Relaxed structures: MnCo2Ga3

In MnCo2Ga3, a fraction x of the Ga atoms was replaced by In. Every composition used one cell of 12 atoms with 6 of these sites, and the atoms and the lattice relaxed.

MnCo2InGa2 (I4/mmm), spin-polarized, relaxed in r2SCAN (doubtful):
{"group": "I4/mmm", "cell": {"a": 4.099, "c": 19.743}, "sites": [["Co", "8g", 0, 0.5, 0.0701], ["Ga", "2a", 0, 0, 0], ["Ga", "2b", 0, 0, 0.5], ["Ga", "4e", 0, 0, 0.1477], ["In", "4e", 0, 0, 0.346], ["Mn", "4d", 0, 0.5, 0.25]]}

Mn2Co4In3Ga3 (I4/mmm), spin-polarized, relaxed in r2SCAN (doubtful):
{"group": "I4/mmm", "cell": {"a": 4.219, "c": 19.421}, "sites": [["Co", "8g", 0, 0.5, 0.078], ["Ga", "2a", 0, 0, 0], ["Ga", "4e", 0, 0, 0.3481], ["In", "2b", 0, 0, 0.5], ["In", "4e", 0, 0, 0.1567], ["Mn", "4d", 0, 0.5, 0.25]]}

Mn2Co4In3Ga3 (I4/mmm), spin-polarized, relaxed in HSEsol (doubtful):
{"group": "I4/mmm", "cell": {"a": 4.224, "c": 19.987}, "sites": [["Co", "8g", 0, 0.5, 0.0781], ["Ga", "2a", 0, 0, 0], ["Ga", "4e", 0, 0, 0.3519], ["In", "2b", 0, 0, 0.5], ["In", "4e", 0, 0, 0.1544], ["Mn", "4d", 0, 0.5, 0.25]]}

Mn2Co4In3Ga3 (I4/mmm), spin-polarized, relaxed in HSE06 (doubtful):
{"group": "I4/mmm", "cell": {"a": 4.323, "c": 20.824}, "sites": [["Co", "8g", 0, 0.5, 0.078], ["Ga", "2a", 0, 0, 0], ["Ga", "4e", 0, 0, 0.3498], ["In", "2b", 0, 0, 0.5], ["In", "4e", 0, 0, 0.1552], ["Mn", "4d", 0, 0.5, 0.25]]}

Mn2Co4In5Ga (I4/mmm), spin-polarized, relaxed in r2SCAN (doubtful):
{"group": "I4/mmm", "cell": {"a": 4.323, "c": 20.034}, "sites": [["Co", "8g", 0, 0.5, 0.0719], ["Ga", "2a", 0, 0, 0], ["In", "2b", 0, 0, 0.5], ["In", "4e", 0, 0, 0.152], ["In", "4e", 0, 0, 0.3462], ["Mn", "4d", 0, 0.5, 0.25]]}

Mn2Co4In5Ga (I4/mmm), spin-polarized, relaxed in HSEsol (doubtful):
{"group": "I4/mmm", "cell": {"a": 4.337, "c": 20.792}, "sites": [["Co", "8g", 0, 0.5, 0.0735], ["Ga", "2a", 0, 0, 0], ["In", "2b", 0, 0, 0.5], ["In", "4e", 0, 0, 0.1514], ["In", "4e", 0, 0, 0.347], ["Mn", "4d", 0, 0.5, 0.25]]}

MnCo2In3 (P4/mmm), spin-polarized, relaxed in r2SCAN (doubtful):
{"group": "P4/mmm", "cell": {"a": 3.111, "c": 10.016}, "sites": [["Co", "2g", 0, 0, 0.344], ["In", "1d", 0.5, 0.5, 0.5], ["In", "2h", 0.5, 0.5, 0.1892], ["Mn", "1a", 0, 0, 0]]}

MnCo2In3 (P4/mmm), spin-polarized, relaxed in HSEsol (doubtful):
{"group": "P4/mmm", "cell": {"a": 3.116, "c": 10.489}, "sites": [["Co", "2g", 0, 0, 0.3435], ["In", "1d", 0.5, 0.5, 0.5], ["In", "2h", 0.5, 0.5, 0.1912], ["Mn", "1a", 0, 0, 0]]}
